Computed properties of Mg4LaZn (P4/mmm)

This crystal was modelled from Mg4ScAg (P4/mmm) by replacing Sc by La, then replacing Ag by Zn.

Structure relaxed by r2SCAN in our DFT code. Relaxed separately: the hybrid HSE06 (our DFT code), PBEsol (our DFT code) and the machine-learned potential MACE-MPA-0.

Computing times, on virtual CPUs of a shared AMD EPYC server
Method | k-points | One run
r2SCAN (our DFT code) | 11×11×3 | 35 s on 1 CPU
r2SCAN (VASP) | 11×11×3 | not given
PBEsol (our DFT code) | 11×11×3 | 21 s on 1 CPU
r2SCAN+rVV10 (VASP) | 11×11×3 | not given
r2SCAN-L (VASP) | 11×11×3 | not given
HSE06 (our DFT code) | 9×9×3 | 48 s on 4 CPUs
MACE-MPA-0 | n/a | under 1 s on 1 CPU
One run is the wall time to compute the 6-atom cell from scratch, at fixed geometry with those k-points, plus any analysis of its bands, orbitals and charges, which differs between methods.

HSE06 tends to make a metal's bands too wide and its moments too large, so a GGA is often nearer to measurement. The density of states is a broadened average over interpolated bands, and can be 20% or more from the value at the Fermi level itself.

Property | r2SCAN | HSE06 | PBEsol | MACE-MPA-0
Formation energy (eV/atom) | −0.070 | −0.071 | −0.057 | −0.057
Volume per atom (Å³) | 23.37 | 23.85 | 22.87 | 24.16
Bulk modulus (GPa) | n/a | 38 | 40 | 38
Density of states at E_F (states/eV per atom) | 0.42 | 0.42 | 0.49 | n/a
Highest phonon at Γ (cm⁻¹) | 266 | 242 | 256 | 222

It has no band gap in r2SCAN. It has none in HSE06 either. With 14×14×4 k-points in place of 11×11×3, r2SCAN gives a density of states at E_F of 0.47 states/eV per atom.

At 0 K, r2SCAN finds no imaginary vibration at the zone centre.

The crystal is tetragonal (P4/mmm). Its primitive cell in POSCAR format:
Mg4LaZn
1.0
3.4375 0 0
0 3.4375 0
0 0 11.8686
Mg La Zn
4 1 1
Direct
0 0 0.3715
0 0 0.6285
0.5 0.5 0.2104
0.5 0.5 0.7896
0 0 0
0.5 0.5 0.5